Relaxed structures: RuCo2Al3

Films of RuCo2Al3 with (110) faces were cut to different thicknesses. Each has the bulk's composition, and bare surfaces. The in-plane lattice was held at the bulk's, and all atoms relaxed.

The (110) surface of RuCo2Al3 (P4/mmm), 4.1 Å film, spin-polarized, relaxed in PBEsol:
12
Lattice="8.6332 0 0 0 4.0765 0 0 0 15.0383" pbc="T T F"
Al 4.317 0 6.346
Al 1.46 0 6.396
Al 7.173 0 6.396
Ru 0 2.038 6.492
Co 2.934 2.038 6.702
Co 5.7 2.038 6.702
Co 2.934 0 8.336
Co 5.7 0 8.336
Ru 0 0 8.546
Al 1.46 2.038 8.642
Al 7.173 2.038 8.642
Al 4.317 2.038 8.692

The (110) surface of RuCo2Al3 (P4/mmm), 4.1 Å film, spin-polarized, relaxed in r2SCAN (doubtful):
12
Lattice="8.6371 0 0 0 4.0829 0 0 0 15.0383" pbc="T T F"
Al 1.394 0 6.433
Al 4.319 0 6.401
Al 7.243 0 6.433
Ru 0 2.041 6.434
Co 2.891 2.041 6.633
Co 5.746 2.041 6.633
Co 2.891 0 8.406
Co 5.746 0 8.406
Ru 0 0 8.604
Al 1.394 2.041 8.606
Al 4.319 2.041 8.638
Al 7.243 2.041 8.606

The (110) surface of RuCo2Al3 (P4/mmm), 6.1 Å film, relaxed in PBEsol:
18
Lattice="8.6332 0 0 0 4.0765 0 0 0 17.0766" pbc="T T F"
Al 1.514 0 6.459
Al 4.317 0 6.487
Al 7.119 0 6.459
Ru 0 2.038 6.466
Co 2.933 2.038 6.62
Co 5.7 2.038 6.62
Ru 0 0 8.538
Co 2.923 0 8.538
Co 5.711 0 8.538
Al 1.475 2.038 8.538
Al 4.317 2.038 8.538
Al 7.158 2.038 8.538
Co 2.933 2.038 10.456
Co 5.7 2.038 10.456
Al 1.514 0 10.618
Al 4.317 0 10.589
Al 7.119 0 10.618
Ru 0 2.038 10.61

The (110) surface of RuCo2Al3 (P4/mmm), 6.1 Å film, relaxed in r2SCAN:
18
Lattice="8.6371 0 0 0 4.0829 0 0 0 17.0766" pbc="T T F"
Ru 0 2.041 6.429
Al 1.503 0 6.468
Al 4.319 0 6.508
Al 7.134 0 6.468
Co 2.929 2.041 6.623
Co 5.708 2.041 6.623
Ru 0 0 8.538
Co 2.92 0 8.538
Co 5.717 0 8.538
Al 1.454 2.041 8.538
Al 4.319 2.041 8.538
Al 7.184 2.041 8.538
Co 2.929 2.041 10.453
Co 5.708 2.041 10.453
Al 1.503 0 10.608
Al 4.319 0 10.568
Al 7.134 0 10.608
Ru 0 2.041 10.648

The (110) surface of RuCo2Al3 (P4/mmm), 8.2 Å film, relaxed in PBEsol:
24
Lattice="8.6332 0 0 0 4.0765 0 0 0 19.1149" pbc="T T F"
Al 1.535 0 6.437
Al 7.098 0 6.437
Al 4.317 0 6.488
Ru 0 2.038 6.451
Co 2.941 2.038 6.637
Co 5.693 2.038 6.637
Ru 0 0 8.52
Al 1.487 2.038 8.535
Al 7.147 2.038 8.535
Co 2.921 0 8.56
Co 5.712 0 8.56
Al 4.317 2.038 8.576
Al 4.317 0 10.539
Al 1.487 0 10.58
Al 7.147 0 10.58
Ru 0 2.038 10.595
Co 2.921 2.038 10.555
Co 5.712 2.038 10.555
Co 2.941 0 12.478
Co 5.693 0 12.478
Al 4.317 2.038 12.627
Ru 0 0 12.664
Al 1.535 2.038 12.678
Al 7.098 2.038 12.678

The (110) surface of RuCo2Al3 (P4/mmm), 8.2 Å film, relaxed in r2SCAN:
24
Lattice="8.6371 0 0 0 4.0829 0 0 0 19.1149" pbc="T T F"
Ru 0 2.041 6.397
Al 1.525 0 6.454
Al 4.319 0 6.526
Al 7.112 0 6.454
Co 2.939 2.041 6.629
Co 5.698 2.041 6.629
Ru 0 0 8.521
Al 1.464 2.041 8.513
Al 7.173 2.041 8.513
Co 2.917 0 8.572
Co 5.72 0 8.572
Al 4.319 2.041 8.565
Al 4.319 0 10.55
Co 2.917 2.041 10.543
Co 5.72 2.041 10.543
Al 1.464 0 10.602
Al 7.173 0 10.602
Ru 0 2.041 10.594
Co 2.939 0 12.485
Co 5.698 0 12.485
Al 4.319 2.041 12.589
Ru 0 0 12.718
Al 1.525 2.041 12.661
Al 7.112 2.041 12.661
